Relaxed structures: In6As5Sb

One point defect at a time was put into In6As5Sb: In-on-As antisite (site 2 of 3); In vacancy (next to 6 As); Li interstitial. The perfect cell has 24 atoms. Its lattice was held, and the atoms relaxed.

In6As5Sb (P-1), relaxed in PBEsol:
{"group": "P-1", "cell": {"a": 4.036, "b": 7.006, "c": 10.707, "alpha": 109.04, "beta": 100.86, "gamma": 90.0}, "sites": [["As", "1a", 0, 0, 0], ["As", "2i", 0.1641, 0.4947, 0.3291], ["As", "2i", 0.3269, 0.9912, 0.6568], ["In", "2i", 0.0926, 0.7756, 0.1844], ["In", "2i", 0.2537, 0.2655, 0.5062], ["In", "2i", 0.4144, 0.7638, 0.8282], ["Sb", "1e", 0.5, 0.5, 0]]}

A neutral In-on-As antisite (site 2 of 3) in In6As5Sb (P-1), 24-atom cell, relaxed in PBEsol:
24
Lattice="0 8.0713 0 2.3321 -4.0356 -6.6067 -10.5155 -2.0178 -0.0075" pbc="T T T"
In -4.525 -4.019 -6.559
As -8.119 -2.013 -6.594
As -8.186 1.985 -6.587
As -4.597 -0.005 -6.547
In -0.099 0.053 -5.193
In -0.169 3.998 -5.143
In -7.082 -4.048 -4.965
In -6.919 0 -5.018
In -3.382 -1.911 -4.735
In -3.421 1.902 -4.741
Sb 1.016 -2.01 -3.386
As -5.88 2.035 -3.359
As -5.869 -2.031 -3.335
Sb -9.329 0.001 -3.28
As -2.33 4.013 -3.272
As -2.202 0.012 -3.23
In -4.566 0.023 -1.886
In -4.705 4.017 -1.761
In -8.161 -2.167 -1.598
In -8.143 2.174 -1.632
In -1.199 2.044 -1.502
In -1.262 6.012 -1.505
As -3.596 2.026 -0.075
As -3.658 6.07 -0.083

A neutral In vacancy (next to 6 As) in In6As5Sb (P-1), 24-atom cell, relaxed in PBEsol:
23
Lattice="0 8.0713 0 2.3321 -4.0356 -6.6067 -10.5155 -2.0178 -0.0075" pbc="T T T"
As -4.626 -4.033 -6.556
As -4.501 -0.031 -6.556
As 2.309 0.027 -6.585
As -8.173 1.982 -6.545
In -0.234 0.034 -5.197
In -0.14 3.991 -5.199
In -6.779 -0.01 -5.063
In -6.953 -4.011 -5.029
In -3.444 -2.081 -4.802
In -3.545 2.085 -4.777
As -5.871 -1.986 -3.413
As -5.984 2 -3.385
Sb 1.084 -1.93 -3.275
Sb -9.318 -0.075 -3.271
As -2.346 0.021 -3.279
As -2.116 4.009 -3.319
In -4.75 0.053 -1.763
In -1.355 6.056 -1.552
In -7.918 -2.086 -1.485
In -1.243 2 -1.549
In -8.053 2.074 -1.488
As -3.549 1.971 -0.055
As -3.66 6.083 -0.08

A neutral Li interstitial in In6As5Sb (P-1), 24-atom cell, relaxed in PBEsol:
25
Lattice="0 8.0713 0 2.3321 -4.0356 -6.6067 -10.5155 -2.0178 -0.0075" pbc="T T T"
As -4.592 -4.029 -6.564
As 2.321 0.013 -6.576
As -4.569 -0.014 -6.518
As -8.158 2.006 -6.544
In -0.157 0.02 -5.196
In -0.113 4.02 -5.172
In -6.911 -3.992 -5.072
In -6.904 -0.04 -5.034
In -3.464 2.058 -4.865
In -3.485 -2.058 -4.823
Sb -9.313 -3.911 -3.355
As -5.865 2.036 -3.391
As -5.859 -2.036 -3.323
Sb -9.305 -0.132 -3.321
As -2.328 0.012 -3.329
As -2.363 4.027 -3.249
Li -0.037 4.032 -2.431
In -4.72 0.023 -1.807
In -4.71 4.016 -1.747
In -1.304 1.854 -1.505
In -7.952 2.037 -1.518
In -1.301 6.221 -1.533
In -8.021 -2.044 -1.442
As -3.624 6.078 -0.082
As -3.629 1.999 -0.048
